Relaxed structures: Rh3Sn4

Films of Rh3Sn4 were cut with (11-20) or (10-11) faces. Each has the bulk's composition, and bare surfaces. The in-plane lattice was held at the bulk's, and all atoms relaxed.

Rh3Sn4 (R-3m), relaxed in r2SCAN+rVV10:
{"group": "R-3m", "cell": {"a": 4.092, "c": 28.736}, "sites": [["Rh", "3a", 0, 0, 0], ["Rh", "6c", 0, 0, 0.0968], ["Sn", "6c", 0, 0, 0.1982], ["Sn", "6c", 0, 0, 0.3791]]}

The (11-20) surface of Rh3Sn4 (R-3m), 10.2 Å film, relaxed in r2SCAN:
35
Lattice="9.9009 0.0034 0 -1.7074 6.9086 0 0 0 21.1814" pbc="T T F"
Sn 3.652 2.065 6.236
Sn 4.541 4.847 6.236
Rh 6.276 2.895 6.571
Rh 1.917 4.017 6.571
Rh -0.854 3.454 6.667
Sn 8.202 1.036 6.825
Sn -0.008 5.876 6.825
Rh 2.785 0.73 8.427
Rh 5.408 6.182 8.427
Sn 5.482 1.395 8.505
Sn 2.711 5.517 8.505
Rh 0 0 8.591
Sn 0.769 2.627 8.563
Sn 7.424 4.285 8.563
Sn 8.254 0.791 10.591
Sn 3.466 2.099 10.591
Rh 6.354 2.732 10.591
Rh -0.854 3.454 10.591
Rh 1.839 4.18 10.591
Sn 4.728 4.813 10.591
Sn -0.061 6.121 10.591
Rh 0 0 12.59
Sn 0.769 2.627 12.619
Sn 7.424 4.285 12.619
Sn 5.482 1.395 12.677
Sn 2.711 5.517 12.677
Rh 2.785 0.73 12.754
Rh 5.408 6.182 12.754
Sn 8.202 1.036 14.357
Sn -0.008 5.876 14.357
Rh -0.854 3.454 14.514
Rh 6.276 2.895 14.61
Rh 1.917 4.017 14.61
Sn 3.652 2.065 14.945
Sn 4.541 4.847 14.945

The (11-20) surface of Rh3Sn4 (R-3m), 10.2 Å film, relaxed in PBEsol:
35
Lattice="9.8434 -0.0004 0 -1.7001 6.8792 0 0 0 21.1814" pbc="T T F"
Sn 3.625 2.05 6.268
Sn 4.518 4.829 6.268
Rh 6.244 2.88 6.583
Rh 1.899 3.999 6.583
Rh -0.85 3.44 6.672
Sn 8.155 1.025 6.826
Sn -0.011 5.853 6.826
Rh 2.756 0.722 8.444
Rh 5.388 6.157 8.444
Sn 5.457 1.387 8.52
Sn 2.686 5.491 8.52
Rh 0 0 8.596
Sn 0.761 2.614 8.572
Sn 7.383 4.265 8.572
Sn 8.211 0.785 10.591
Sn 3.436 2.088 10.591
Rh 6.327 2.725 10.591
Rh -0.85 3.44 10.591
Rh 1.816 4.154 10.591
Sn 4.707 4.79 10.591
Sn -0.067 6.094 10.591
Rh 0 0 12.586
Sn 0.761 2.614 12.61
Sn 7.383 4.265 12.61
Rh 2.756 0.722 12.737
Sn 5.457 1.387 12.661
Sn 2.686 5.491 12.661
Rh 5.388 6.157 12.737
Sn 8.155 1.025 14.355
Sn -0.011 5.853 14.355
Rh -0.85 3.44 14.509
Rh 6.244 2.88 14.599
Rh 1.899 3.999 14.599
Sn 3.625 2.05 14.913
Sn 4.518 4.829 14.913

The (11-20) surface of Rh3Sn4 (R-3m), 10.2 Å film, relaxed in r2SCAN+rVV10:
35
Lattice="9.8645 0.004 0 -1.7007 6.8814 0 0 0 21.1814" pbc="T T F"
Sn 3.64 2.052 6.244
Sn 4.524 4.834 6.244
Rh 6.257 2.886 6.577
Rh 1.907 4 6.577
Rh -0.85 3.441 6.677
Sn 8.178 1.022 6.821
Sn -0.014 5.864 6.821
Rh 2.772 0.731 8.436
Rh 5.392 6.155 8.436
Sn 5.466 1.389 8.507
Sn 2.698 5.496 8.507
Rh 0 0 8.604
Sn 0.766 2.619 8.573
Sn 7.398 4.267 8.573
Sn 8.216 0.786 10.591
Sn 3.464 2.089 10.591
Rh 6.325 2.724 10.591
Rh -0.85 3.441 10.591
Rh 1.839 4.161 10.591
Sn 4.7 4.797 10.591
Sn -0.052 6.099 10.591
Rh 0 0 12.578
Sn 0.766 2.619 12.608
Sn 7.398 4.267 12.608
Rh 2.772 0.731 12.746
Sn 5.466 1.389 12.674
Sn 2.698 5.496 12.674
Rh 5.392 6.155 12.746
Sn 8.178 1.022 14.36
Sn -0.014 5.864 14.36
Rh -0.85 3.441 14.505
Rh 6.257 2.886 14.605
Rh 1.907 4 14.605
Sn 3.64 2.052 14.937
Sn 4.524 4.834 14.937

The (10-11) surface of Rh3Sn4 (R-3m), 10.5 Å film, relaxed in r2SCAN+rVV10:
21
Lattice="9.8645 0.0034 0 -0.8503 4.0032 0 0 0 22.6989" pbc="T T F"
Sn 3.528 0.749 6.899
Sn 7.375 3.659 7.048
Rh 6.274 1.333 7.549
Rh 9.073 1.927 7.967
Rh 1.89 2.493 8.151
Sn 4.543 3.057 8.466
Sn 0.842 0.179 9.233
Sn 7.435 1.579 10.032
Sn 2.612 2.647 10.654
Rh 5.441 3.248 10.936
Rh 8.162 3.826 11.349
Rh 1.87 0.397 11.763
Sn 4.699 0.998 12.045
Sn -0.124 2.066 12.667
Sn 6.469 3.466 13.466
Sn 2.768 0.588 14.233
Rh 5.42 1.151 14.548
Rh 8.102 1.721 14.732
Rh 1.037 2.312 15.15
Sn 8.95 3.993 15.651
Sn 3.782 2.895 15.8
